Relaxed structures: Cd3Hg2Zn2Te7

In Cd3Hg2Zn2Te7, every Te atom was replaced by S or Se. Each began in the structure of Cd3Hg2Zn2Te7, and the atoms and the lattice relaxed within its symmetry.

Cd3Hg2Zn2Te7 (R3m), relaxed in r2SCAN:
{"group": "R3m", "cell": {"a": 4.548, "c": 78.276}, "sites": [["Cd", "3a", 0, 0, 0.1462], ["Cd", "3a", 0, 0, 0.4303], ["Cd", "3a", 0, 0, 0.9986], ["Hg", "3a", 0, 0, 0.2829], ["Hg", "3a", 0, 0, 0.7146], ["Te", "3a", 0, 0, 0.0347], ["Te", "3a", 0, 0, 0.1824], ["Te", "3a", 0, 0, 0.319], ["Te", "3a", 0, 0, 0.4664], ["Te", "3a", 0, 0, 0.6031], ["Te", "3a", 0, 0, 0.7507], ["Te", "3a", 0, 0, 0.8929], ["Zn", "3a", 0, 0, 0.5694], ["Zn", "3a", 0, 0, 0.859]]}

Cd3Hg2Zn2Te7 (R3m), relaxed in PBEsol:
{"group": "R3m", "cell": {"a": 4.507, "c": 77.463}, "sites": [["Cd", "3a", 0, 0, 0.1461], ["Cd", "3a", 0, 0, 0.4303], ["Cd", "3a", 0, 0, 0.9986], ["Hg", "3a", 0, 0, 0.2829], ["Hg", "3a", 0, 0, 0.7146], ["Te", "3a", 0, 0, 0.0348], ["Te", "3a", 0, 0, 0.1823], ["Te", "3a", 0, 0, 0.3191], ["Te", "3a", 0, 0, 0.4664], ["Te", "3a", 0, 0, 0.6032], ["Te", "3a", 0, 0, 0.7507], ["Te", "3a", 0, 0, 0.8929], ["Zn", "3a", 0, 0, 0.5693], ["Zn", "3a", 0, 0, 0.8588]]}

Cd3Hg2Zn2S7 (R3m), relaxed in r2SCAN:
{"group": "R3m", "cell": {"a": 4.054, "c": 70.336}, "sites": [["Cd", "3a", 0, 0, 0.1471], ["Cd", "3a", 0, 0, 0.431], ["Cd", "3a", 0, 0, 0.9982], ["Hg", "3a", 0, 0, 0.2823], ["Hg", "3a", 0, 0, 0.7151], ["S", "3a", 0, 0, 0.0342], ["S", "3a", 0, 0, 0.1832], ["S", "3a", 0, 0, 0.3183], ["S", "3a", 0, 0, 0.467], ["S", "3a", 0, 0, 0.6017], ["S", "3a", 0, 0, 0.7511], ["S", "3a", 0, 0, 0.8926], ["Zn", "3a", 0, 0, 0.5687], ["Zn", "3a", 0, 0, 0.8595]]}

Cd3Hg2Zn2S7 (R3m), relaxed in PBEsol:
{"group": "R3m", "cell": {"a": 4.024, "c": 69.669}, "sites": [["Cd", "3a", 0, 0, 0.0017], ["Cd", "3a", 0, 0, 0.569], ["Cd", "3a", 0, 0, 0.853], ["Hg", "3a", 0, 0, 0.285], ["Hg", "3a", 0, 0, 0.7177], ["S", "3a", 0, 0, 0.1073], ["S", "3a", 0, 0, 0.2489], ["S", "3a", 0, 0, 0.3982], ["S", "3a", 0, 0, 0.533], ["S", "3a", 0, 0, 0.6816], ["S", "3a", 0, 0, 0.8168], ["S", "3a", 0, 0, 0.9657], ["Zn", "3a", 0, 0, 0.1407], ["Zn", "3a", 0, 0, 0.4313]]}

Cd3Hg2Zn2Se7 (R3m), relaxed in PBEsol:
{"group": "R3m", "cell": {"a": 4.215, "c": 72.734}, "sites": [["Cd", "3a", 0, 0, 0.1467], ["Cd", "3a", 0, 0, 0.4308], ["Cd", "3a", 0, 0, 0.9984], ["Hg", "3a", 0, 0, 0.2825], ["Hg", "3a", 0, 0, 0.7149], ["Se", "3a", 0, 0, 0.0345], ["Se", "3a", 0, 0, 0.1829], ["Se", "3a", 0, 0, 0.3187], ["Se", "3a", 0, 0, 0.4668], ["Se", "3a", 0, 0, 0.6023], ["Se", "3a", 0, 0, 0.7511], ["Se", "3a", 0, 0, 0.8927], ["Zn", "3a", 0, 0, 0.5688], ["Zn", "3a", 0, 0, 0.8591]]}
